Relaxed structures: NaAuTe

In NaAuTe, one Au atom in 8 was replaced by Zn or Pb. All runs used one cell of 24 atoms, in which the atoms and the lattice relaxed.

NaAuTe (P63/mmc), relaxed in r2SCAN (VASP):
{"group": "P6_3/mmc", "cell": {"a": 4.662, "c": 8.465}, "sites": [["Au", "2c", "1/3", "2/3", 0.25], ["Na", "2a", 0, 0, 0], ["Te", "2d", "1/3", "2/3", 0.75]]}

Zn substituting for Au in NaAuTe (P63/mmc), 1 in 8, relaxed in r2SCAN (VASP):
{"group": "P3m1", "cell": {"a": 9.328, "c": 8.311}, "sites": [["Au", "1b", "1/3", "2/3", 0.2326], ["Au", "3d", 0.3309, 0.1655, 0.2574], ["Au", "3d", 0.5046, 0.0091, 0.7495], ["Na", "1c", "2/3", "1/3", 0.5134], ["Na", "1c", "2/3", "1/3", 0.9952], ["Na", "3d", 0.1647, 0.3293, 0.0064], ["Na", "3d", 0.1898, 0.3795, 0.5008], ["Te", "1a", 0, 0, 0.3036], ["Te", "1b", "1/3", "2/3", 0.7695], ["Te", "3d", 0.3139, 0.1569, 0.7553], ["Te", "3d", 0.5011, 0.0022, 0.2478], ["Zn", "1a", 0, 0, 0.6423]]}

Zn substituting for Au in NaAuTe (P63/mmc), 1 in 8, relaxed in PBEsol (VASP):
{"group": "P3m1", "cell": {"a": 9.26, "c": 8.249}, "sites": [["Au", "1b", "1/3", "2/3", 0.2285], ["Au", "3d", 0.3304, 0.1652, 0.2531], ["Au", "3d", 0.5037, 0.0075, 0.7491], ["Na", "1c", "2/3", "1/3", 0.5147], ["Na", "1c", "2/3", "1/3", 0.9961], ["Na", "3d", 0.1645, 0.3291, 0.0068], ["Na", "3d", 0.1885, 0.3771, 0.502], ["Te", "1a", 0, 0, 0.3043], ["Te", "1b", "1/3", "2/3", 0.7733], ["Te", "3d", 0.3151, 0.1575, 0.7563], ["Te", "3d", 0.501, 0.002, 0.2489], ["Zn", "1a", 0, 0, 0.643]]}

Pb substituting for Au in NaAuTe (P63/mmc), 1 in 8, relaxed in r2SCAN (VASP):
{"group": "P3m1", "cell": {"a": 9.371, "c": 8.627}, "sites": [["Au", "1a", 0, 0, 0.7594], ["Au", "3d", 0.1708, 0.3417, 0.2412], ["Au", "3d", 0.5031, 0.0062, 0.7453], ["Na", "1b", "1/3", "2/3", 0.4763], ["Na", "1b", "1/3", "2/3", 0.9921], ["Na", "3d", 0.2724, 0.1362, 0.5005], ["Na", "3d", 0.3207, 0.1604, 0.9975], ["Pb", "1c", "2/3", "1/3", 0.4122], ["Te", "1a", 0, 0, 0.2358], ["Te", "1c", "2/3", "1/3", 0.8001], ["Te", "3d", 0.1682, 0.3364, 0.7427], ["Te", "3d", 0.5027, 0.0053, 0.2281]]}

Pb substituting for Au in NaAuTe (P63/mmc), 1 in 8, relaxed in PBEsol (VASP):
{"group": "P3m1", "cell": {"a": 9.296, "c": 8.555}, "sites": [["Au", "1b", "1/3", "2/3", 0.2386], ["Au", "3d", 0.3265, 0.1632, 0.2583], ["Au", "3d", 0.5042, 0.0084, 0.7584], ["Na", "1c", "2/3", "1/3", 0.0082], ["Na", "1c", "2/3", "1/3", 0.5239], ["Na", "3d", 0.1737, 0.3474, 0.0025], ["Na", "3d", 0.1965, 0.393, 0.4986], ["Pb", "1a", 0, 0, 0.5844], ["Te", "1a", 0, 0, 0.1985], ["Te", "1b", "1/3", "2/3", 0.7647], ["Te", "3d", 0.3265, 0.1633, 0.773], ["Te", "3d", 0.5017, 0.0034, 0.2558]]}
